Relaxed structures from a DFT study of interstitial Na in InP (F-43m)

They can include metastable forms and reference structures, such as a clean host or a free molecule. Learned potentials proposed many of the starting structures, and made any amorphous part.

A periodic cell (In27NaP27, charge +1), relaxed in r2SCAN+rVV10:
55
Lattice="-8.8286 0 8.8286 0 8.8286 8.8286 -8.8286 8.8286 0" pbc="T T T"
In -2.924 2.898 0.026
In -5.897 5.879 0.084
In -0.049 2.896 2.901
In -2.958 5.869 2.942
In -5.907 8.81 2.938
P -4.425 4.403 4.412
P -7.365 7.339 4.411
P -10.313 10.281 4.417
In -5.898 0.086 5.876
In -2.956 2.937 5.87
In -11.697 5.877 5.883
In -5.895 5.876 5.88
In -0.102 5.88 5.874
In -8.833 8.811 5.871
In -2.963 8.814 5.883
In -5.9 11.673 5.874
P -7.367 4.407 7.348
P -4.426 7.34 7.349
P -10.296 7.361 7.367
P -13.238 10.304 7.365
P -7.381 10.269 7.363
P -10.324 13.215 7.36
In -5.91 2.936 8.813
In -8.835 5.873 8.817
In -2.962 5.875 8.813
In -11.78 8.826 8.825
In -5.888 8.815 8.814
In -8.838 11.762 8.822
In -0.051 8.848 8.851
P -10.312 4.413 10.292
P -13.237 7.359 10.31
P -7.383 7.363 10.276
P -16.189 10.281 10.29
P -10.308 10.293 10.292
P -4.437 10.286 10.296
P -13.244 13.211 10.275
P -7.381 13.217 10.31
P -10.313 16.154 10.291
In -5.902 5.874 11.671
In -2.924 8.844 11.729
In -8.843 8.826 11.76
In -11.781 11.76 11.762
In -5.891 11.771 11.77
In -8.836 14.71 11.771
P -10.328 7.362 13.218
P -13.243 10.268 13.219
P -7.385 10.307 13.219
P -16.234 13.195 13.201
P -10.298 13.217 13.224
P -13.228 16.198 13.207
In -8.835 11.77 14.714
Na -14.729 14.704 14.705
P -10.313 10.286 16.164
P -13.226 13.194 16.211
P -16.226 16.203 16.208

A periodic cell (In27NaP27, charge +1), relaxed in r2SCAN+rVV10:
55
Lattice="-8.8286 0 8.8286 0 8.8286 8.8286 -8.8286 8.8286 0" pbc="T T T"
In -8.827 8.829 0.002
In -5.885 2.947 2.947
In -5.889 8.83 2.941
P -4.414 4.416 4.416
P -7.355 7.347 4.413
P -10.306 10.301 4.411
In -8.829 8.832 5.839
In -2.945 2.947 5.884
In -5.888 5.888 5.887
In -14.716 8.823 5.891
In -2.938 8.83 5.89
In -8.824 14.716 5.894
In -11.648 6.01 6.012
In -6.005 11.651 6.004
P -7.351 4.402 7.353
P -4.409 7.347 7.355
P -10.227 7.42 7.433
P -7.415 10.229 7.421
P -13.247 10.304 7.352
P -10.306 13.24 7.356
In -8.829 5.827 8.83
In -11.822 8.833 8.83
In -5.834 8.831 8.831
In -14.716 11.77 8.837
In -8.83 11.813 8.83
In -2.941 11.768 8.825
In -11.767 14.719 8.835
In -5.89 14.715 8.826
P -7.433 7.424 10.229
P -10.243 10.234 10.244
P -10.304 4.401 10.309
P -13.247 7.347 10.305
P -16.185 10.293 10.302
P -4.409 10.301 10.312
P -13.24 13.24 10.321
P -7.352 13.239 10.307
P -10.296 16.183 10.301
In -6.011 6.013 11.646
In -11.658 11.656 11.658
In -11.77 5.888 11.771
In -8.832 8.835 11.823
In -17.649 11.769 11.772
In -8.833 14.716 11.769
In -11.769 17.65 11.771
P -10.301 7.346 13.249
P -13.243 10.309 13.247
P -16.165 13.24 13.247
P -10.319 13.239 13.246
Na -13.247 13.253 13.25
P -13.243 16.159 13.246
P -7.348 10.301 13.251
In -8.835 11.767 14.718
P -10.298 10.293 16.19
P -13.243 13.237 16.169
P -16.185 16.182 16.19

A periodic cell (In64NaP64, charge +1), relaxed in r2SCAN+rVV10:
129
Lattice="-11.7714 0 11.7714 0 11.7714 11.7714 -11.7714 11.7714 0" pbc="T T T"
In -0.04 0.038 0.038
In -2.944 2.942 0.006
In -5.848 5.848 0.039
In -8.829 8.83 0.103
In -2.944 0.004 2.943
In -5.881 2.943 2.943
In -0.007 2.942 2.943
In -2.944 5.88 2.944
In -8.825 5.881 2.956
In -11.778 8.833 2.955
In -5.88 8.825 2.956
In -8.833 11.778 2.956
P -4.416 4.414 4.416
P -7.357 7.358 4.417
P -10.3 10.3 4.418
P -13.243 13.24 4.416
In -5.849 0.038 5.848
In -0.04 5.848 5.847
In -2.944 2.942 5.88
In -8.825 2.957 5.88
In -11.77 5.889 5.889
In -5.886 5.887 5.886
In -14.704 8.833 5.88
In -8.829 8.829 5.889
In -2.956 8.826 5.879
In -11.772 11.77 5.887
In -5.889 11.77 5.888
In -8.834 14.702 5.879
P -7.358 4.418 7.358
P -10.3 7.358 7.358
P -4.417 7.358 7.357
P -13.242 10.299 7.359
P -7.358 10.299 7.358
P -16.18 13.25 7.362
P -10.301 13.24 7.357
P -13.25 16.179 7.362
In -8.829 0.103 8.829
In -11.779 2.956 8.833
In -5.88 2.956 8.825
In -14.703 5.88 8.834
In -8.829 5.889 8.829
In -2.956 5.88 8.824
In -17.556 8.829 8.829
In -11.77 8.829 8.829
In -5.889 8.829 8.829
In -0.103 8.83 8.828
In -14.703 11.778 8.825
In -8.83 11.769 8.829
In -2.956 11.779 8.832
In -11.778 14.703 8.825
In -5.88 14.702 8.833
In -8.829 17.555 8.828
P -10.301 4.417 10.3
P -13.242 7.357 10.301
P -7.358 7.358 10.3
P -16.165 10.316 10.317
P -10.301 10.299 10.3
P -4.417 10.3 10.3
P -13.243 13.243 10.303
P -7.358 13.241 10.3
P -19.113 13.265 10.317
P -16.187 16.187 10.303
P -10.316 16.164 10.316
P -13.264 19.111 10.316
In -8.834 2.956 11.778
In -11.773 5.886 11.772
In -5.888 5.889 11.769
In -14.703 8.825 11.779
In -8.83 8.829 11.768
In -2.955 8.833 11.776
In -17.652 11.779 11.778
In -11.77 11.77 11.77
In -5.888 11.771 11.771
In -14.714 14.716 11.771
In -8.825 14.703 11.778
In -11.777 17.652 11.778
P -13.243 4.415 13.242
P -10.302 7.358 13.24
P -13.243 10.304 13.243
P -7.359 10.3 13.24
P -22.068 13.249 13.25
P -16.182 13.248 13.247
P -10.304 13.243 13.243
P -4.417 13.24 13.242
P -19.126 16.187 13.242
P -13.247 16.183 13.247
P -16.187 19.127 13.242
P -13.251 22.066 13.249
P -16.179 7.361 13.251
P -19.112 10.317 13.266
P -7.363 16.179 13.25
P -10.316 19.112 13.265
In -8.835 5.88 14.701
In -11.779 8.825 14.703
In -5.882 8.833 14.702
In -14.715 11.773 14.715
In -8.825 11.779 14.702
In -17.659 14.716 14.715
In -11.771 14.717 14.714
In -14.715 17.66 14.714
P -13.251 7.362 16.179
P -16.186 10.304 16.186
P -10.317 10.317 16.164
P -19.126 13.243 16.186
P -13.247 13.249 16.182
P -7.362 13.25 16.18
P -22.068 16.178 16.179
P -16.183 16.183 16.182
P -10.304 16.187 16.187
P -19.114 19.111 16.164
P -13.243 19.127 16.186
P -16.18 22.066 16.179
In -8.83 8.829 17.555
In -11.778 11.78 17.651
In -14.716 14.717 17.658
In -17.652 17.652 17.652
P -13.265 10.318 19.111
P -16.186 13.243 19.125
P -10.317 13.266 19.113
P -19.113 16.163 19.112
P -13.244 16.187 19.126
P -22.107 19.094 19.095
P -16.165 19.112 19.113
P -19.096 22.105 19.095
Na -20.601 20.602 20.6
P -13.25 13.25 22.067
P -16.18 16.178 22.068
P -19.096 19.095 22.106
P -22.106 22.106 22.106

A periodic cell (In27NaP27, charge +1), relaxed in HSE06:
55
Lattice="-8.8286 0 8.8286 0 8.8286 8.8286 -8.8286 8.8286 0" pbc="T T T"
In -2.924 2.898 0.026
In -5.897 5.879 0.084
In -0.049 2.896 2.901
In -2.958 5.869 2.942
In -5.907 8.81 2.938
P -4.425 4.403 4.412
P -7.365 7.339 4.411
P -10.313 10.281 4.417
In -5.898 0.086 5.876
In -2.956 2.937 5.87
In -11.697 5.877 5.883
In -5.895 5.876 5.88
In -0.102 5.88 5.874
In -8.833 8.811 5.871
In -2.963 8.814 5.883
In -5.9 11.673 5.874
P -7.367 4.407 7.348
P -4.426 7.34 7.349
P -10.296 7.361 7.367
P -13.238 10.304 7.365
P -7.381 10.269 7.363
P -10.324 13.215 7.36
In -5.91 2.936 8.813
In -8.835 5.873 8.817
In -2.962 5.875 8.813
In -11.78 8.826 8.825
In -5.888 8.815 8.814
In -8.838 11.762 8.822
In -0.051 8.848 8.851
P -10.312 4.413 10.292
P -13.237 7.359 10.31
P -7.383 7.363 10.276
P -16.189 10.281 10.29
P -10.308 10.293 10.292
P -4.437 10.286 10.296
P -13.244 13.211 10.275
P -7.381 13.217 10.31
P -10.313 16.154 10.291
In -5.902 5.874 11.671
In -2.924 8.844 11.729
In -8.843 8.826 11.76
In -11.781 11.76 11.762
In -5.891 11.771 11.77
In -8.836 14.71 11.771
P -10.328 7.362 13.218
P -13.243 10.268 13.219
P -7.385 10.307 13.219
P -16.234 13.195 13.201
P -10.298 13.217 13.224
P -13.228 16.198 13.207
In -8.835 11.77 14.714
Na -14.729 14.704 14.705
P -10.313 10.286 16.164
P -13.226 13.194 16.211
P -16.226 16.203 16.208

A periodic cell (In27NaP27, net moment 1 μB), relaxed in HSE06:
55
Lattice="-8.8286 0 8.8286 0 8.8286 8.8286 -8.8286 8.8286 0" pbc="T T T"
In -5.901 5.879 0.082
In -0.038 2.9 2.91
In -2.958 5.872 2.94
In -5.908 8.816 2.936
P -4.425 4.402 4.411
P -7.368 7.339 4.407
P -10.314 10.284 4.412
In -5.896 0.081 5.879
In -2.955 2.935 5.874
In -11.695 5.877 5.876
In -5.897 5.878 5.879
In -0.104 5.875 5.879
In -8.838 8.816 5.87
In -2.96 8.818 5.883
In -5.901 11.67 5.873
P -7.367 4.402 7.35
P -4.424 7.341 7.351
P -10.296 7.357 7.364
P -13.242 10.306 7.362
P -7.383 10.267 7.364
P -10.33 13.215 7.363
In -5.903 2.935 8.819
In -8.836 5.873 8.817
In -2.957 5.877 8.819
In -11.783 8.827 8.821
In -5.89 8.817 8.816
In -0.042 8.841 8.85
In -2.929 11.735 8.848
In -8.843 11.762 8.822
P -10.31 4.407 10.294
P -13.24 7.357 10.309
P -7.382 7.359 10.277
P -16.194 10.285 10.289
P -10.312 10.288 10.292
P -4.43 10.286 10.295
P -13.243 13.215 10.273
P -7.381 13.216 10.31
P -10.314 16.164 10.291
In -5.896 5.873 11.671
In -2.926 8.84 11.737
In -8.842 8.828 11.761
In -11.783 11.762 11.759
In -5.891 11.768 11.767
In -8.841 14.71 11.765
P -10.326 7.36 13.221
P -13.241 10.267 13.219
P -7.38 10.307 13.225
P -16.229 13.197 13.203
P -10.296 13.215 13.222
P -13.227 16.199 13.205
In -8.84 11.768 14.712
Na -14.729 14.705 14.704
P -10.311 10.286 16.174
P -13.227 13.196 16.207
P -16.229 16.2 16.206

A periodic cell (In27NaP27, charge +1), relaxed in DD-RSH-CAM:
55
Lattice="-8.8286 0 8.8286 0 8.8286 8.8286 -8.8286 8.8286 0" pbc="T T T"
In -2.924 2.898 0.026
In -5.897 5.879 0.084
In -0.049 2.896 2.901
In -2.958 5.869 2.942
In -5.907 8.81 2.938
P -4.425 4.403 4.412
P -7.365 7.339 4.411
P -10.313 10.281 4.417
In -5.898 0.086 5.876
In -2.956 2.937 5.87
In -11.697 5.877 5.883
In -5.895 5.876 5.88
In -0.102 5.88 5.874
In -8.833 8.811 5.871
In -2.963 8.814 5.883
In -5.9 11.673 5.874
P -7.367 4.407 7.348
P -4.426 7.34 7.349
P -10.296 7.361 7.367
P -13.238 10.304 7.365
P -7.381 10.269 7.363
P -10.324 13.215 7.36
In -5.91 2.936 8.813
In -8.835 5.873 8.817
In -2.962 5.875 8.813
In -11.78 8.826 8.825
In -5.888 8.815 8.814
In -8.838 11.762 8.822
In -0.051 8.848 8.851
P -10.312 4.413 10.292
P -13.237 7.359 10.31
P -7.383 7.363 10.276
P -16.189 10.281 10.29
P -10.308 10.293 10.292
P -4.437 10.286 10.296
P -13.244 13.211 10.275
P -7.381 13.217 10.31
P -10.313 16.154 10.291
In -5.902 5.874 11.671
In -2.924 8.844 11.729
In -8.843 8.826 11.76
In -11.781 11.76 11.762
In -5.891 11.771 11.77
In -8.836 14.71 11.771
P -10.328 7.362 13.218
P -13.243 10.268 13.219
P -7.385 10.307 13.219
P -16.234 13.195 13.201
P -10.298 13.217 13.224
P -13.228 16.198 13.207
In -8.835 11.77 14.714
Na -14.729 14.704 14.705
P -10.313 10.286 16.164
P -13.226 13.194 16.211
P -16.226 16.203 16.208

A periodic cell (In27NaP27, net moment 1 μB), relaxed in DD-RSH-CAM:
55
Lattice="-8.8286 0 8.8286 0 8.8286 8.8286 -8.8286 8.8286 0" pbc="T T T"
In -2.924 2.898 0.026
In -5.897 5.879 0.084
In -0.049 2.896 2.901
In -2.958 5.869 2.942
In -5.907 8.81 2.938
P -4.425 4.403 4.412
P -7.365 7.339 4.411
P -10.313 10.281 4.417
In -5.898 0.086 5.876
In -2.956 2.937 5.87
In -11.697 5.877 5.883
In -5.895 5.876 5.88
In -0.102 5.88 5.874
In -8.833 8.811 5.871
In -2.963 8.814 5.883
In -5.9 11.673 5.874
P -7.367 4.407 7.348
P -4.426 7.34 7.349
P -10.296 7.361 7.367
P -13.238 10.304 7.365
P -7.381 10.269 7.363
P -10.324 13.215 7.36
In -5.91 2.936 8.813
In -8.835 5.873 8.817
In -2.962 5.875 8.813
In -11.78 8.826 8.825
In -5.888 8.815 8.814
In -8.838 11.762 8.822
In -0.051 8.848 8.851
P -10.312 4.413 10.292
P -13.237 7.359 10.31
P -7.383 7.363 10.276
P -16.189 10.281 10.29
P -10.308 10.293 10.292
P -4.437 10.286 10.296
P -13.244 13.211 10.275
P -7.381 13.217 10.31
P -10.313 16.154 10.291
In -5.902 5.874 11.671
In -2.924 8.844 11.729
In -8.843 8.826 11.76
In -11.781 11.76 11.762
In -5.891 11.771 11.77
In -8.836 14.71 11.771
P -10.328 7.362 13.218
P -13.243 10.268 13.219
P -7.385 10.307 13.219
P -16.234 13.195 13.201
P -10.298 13.217 13.224
P -13.228 16.198 13.207
In -8.835 11.77 14.714
Na -14.729 14.704 14.705
P -10.313 10.286 16.164
P -13.226 13.194 16.211
P -16.226 16.203 16.208
